Triclinic HfZrTiTe5S from first principles

HfZrTiTe5S was modelled from HfZrTiS6 (R3; itself made from HfS2 by substitution) by replacing 83.3% of the S by Te in an ordered pattern.

How was it computed?
We optimised the atoms and lattice with plane-wave r2SCAN+D3(BJ) in our DFT code. For comparison we relaxed it with the hybrid HSE06+D3(BJ) (our DFT code) and rVV10 (our DFT code).

Computing times, on virtual CPUs of a shared AMD EPYC server
Method | k-points | One run
r2SCAN+D3(BJ) (our DFT code) | 6×6×6 | 3.2 min on 2 CPUs
rVV10 (our DFT code) | 6×6×6 | 1.9 min on 2 CPUs
r2SCAN+rVV10 (VASP) | 6×6×6 | not given
HSE06+D3(BJ) (our DFT code) | 6×6×6 | 3.3 min on 8 CPUs
One run is the wall time to compute the 9-atom cell from scratch, at fixed geometry with those k-points, plus any analysis of its bands, orbitals and charges, which differs between methods.

The formation energy's elemental references include the S8 molecule. HSE06+D3(BJ) (our DFT code): In tests on layered crystals, this functional made a layer's own lattice about 1% too small, and put the layers about 3% too close. HSE06+D3(BJ) tends to make a metal's bands too wide and its moments too large, so a GGA is often nearer to measurement. The density of states is a broadened average over interpolated bands, and can be 20% or more from the value at the Fermi level itself.

Where are the atoms?
Triclinic, P1 (No. 1), with a = 6.661 Å, b = 6.684 Å, c = 7.672 Å, α = 64.6°, β = 64.7°, γ = 60.2°
Te (0.240, 0.569, 0.269), (0.426, 0.087, 0.742), (0.093, 0.752, 0.742), (0.568, 0.925, 0.268), (0.737, 0.415, 0.742)
S (0.946, 0.262, 0.203)
Ti (0.318, 0.331, 0.009)
Zr (0.674, 0.650, 0.014)
Hf (0.998, 0.008, 0.011)

What does the calculation predict?
Property | Method and value
Formation energy (eV/atom) | r2SCAN+D3(BJ) gives −1.076, HSE06+D3(BJ) gives −1.066, rVV10 gives −0.876
Volume per atom (Å³) | r2SCAN+D3(BJ) gives 28.61, HSE06+D3(BJ) gives 26.11, rVV10 gives 29.25
Density of states within 0.4 eV of E_F (states/eV per atom) | r2SCAN+D3(BJ) gives 0.35, HSE06+D3(BJ) gives 0.23, rVV10 gives 0.46

It has no band gap in r2SCAN+D3(BJ). It has none in HSE06+D3(BJ) either.

What is known of its stability?
At 0 K, r2SCAN+D3(BJ) finds no imaginary vibration at the zone centre. Its r2SCAN+D3(BJ) energy of mixing from HfZrTiS6 and HfZrTiTe6 in the R3 structure is +9 meV/atom.